Relaxed structures: GeSe

In GeSe, every Ge atom was replaced by Sn or Pb. Each began in the structure of GeSe, and the atoms and the lattice relaxed within its symmetry.

PbSe (Fm-3m), relaxed in r2SCAN (VASP):
{"group": "Fm-3m", "cell": {"a": 6.161}, "sites": [["Pb", "4a", 0, 0, 0], ["Se", "4b", 0, 0, 0.5]]}

SnSe (Fm-3m), held on the lattice of GeSe, relaxed in LDA (CP2K):
{"group": "Fm-3m", "cell": {"a": 5.519}, "sites": [["Se", "4b", 0, 0, 0.5], ["Sn", "4a", 0, 0, 0]]}
